Crystal record: V2PdAu (P4/mmm)

This crystal was modelled from V2PdCu (P4/mmm) by replacing Cu by Au.

Structure relaxed by r2SCAN in our DFT code. Relaxed separately: the hybrid HSE06 (our DFT code), PBEsol (our DFT code) and the machine-learned potential PET-OMat-S.

Computing times, on virtual CPUs of a shared AMD EPYC server
Method | k-points | One run
r2SCAN (our DFT code) | 11×11×10 | 30 s on 1 CPU
r2SCAN (VASP) | 11×11×10 | not given
PBEsol (our DFT code) | 11×11×10 | 17 s on 1 CPU
r2SCAN+SOC (our DFT code) | 11×11×10 | 92 s on 1 CPU
MS1 (VASP) | 11×11×10 | not given
HSE06 (our DFT code) | 9×9×8 | 41 s on 4 CPUs
HSEsol (our DFT code) | 9×9×8 | 40 s on 4 CPUs
PET-OMat-S | n/a | under 1 s on 1 CPU
One run is the wall time to compute the 4-atom cell from scratch, at fixed geometry with those k-points, plus any analysis of its bands, orbitals and charges, which differs between methods.

The Fermi velocity is from interpolated bands, which at times puts it 10 to 20% too low. HSE06 tends to make a metal's bands too wide and its moments too large, so a GGA is often nearer to measurement. The density of states is a broadened average over interpolated bands, and can be 20% or more from the value at the Fermi level itself.

The crystal is tetragonal (P4/mmm). Its primitive cell in JSON:
{"lattice_angstrom": [[0.0, 2.6783, -2.6783], [0.0, 2.6783, 2.6783], [4.0346, 0.0, 0.0]], "species": ["V", "V", "Au", "Pd"], "fractional": [[0.0, 0.5, 0.5], [0.5, 0.0, 0.5], [0.5, 0.5, 0.0], [0.0, 0.0, 0.0]]}

At 0 K, PBEsol finds no imaginary vibration at the zone centre, though PET-OMat-S finds it unstable, with imaginary vibration in a supercell of 32 atoms (down to 43i cm⁻¹).

Property | r2SCAN | HSE06 | PBEsol | PET-OMat-S
Formation energy (eV/atom) | −0.093 | −0.085 | −0.122 | −0.089
Volume per atom (Å³) | 14.47 | 14.35 | 14.19 | 14.79
Bulk modulus (GPa) | 207 | 210 | 215 | 172
Density of states at E_F (states/eV per atom) | 1.01 | 0.67 | 1.05 | n/a
Shear modulus (GPa) | 93 | 99 | 99 | 83
Debye temperature from elasticity (K) | 386 | 397 | 397 | 366
Highest phonon at Γ (cm⁻¹) | n/a | n/a | 233 | 215
Mean Fermi velocity (10⁵ m/s) | 3.0 | 4.0 | 3.0 | n/a

It has no band gap in r2SCAN, and the states at the Fermi level are mainly V d. It has none in HSE06 or HSEsol either. MS1 in the program VASP disagrees on the formation energy, giving −0.247 eV/atom.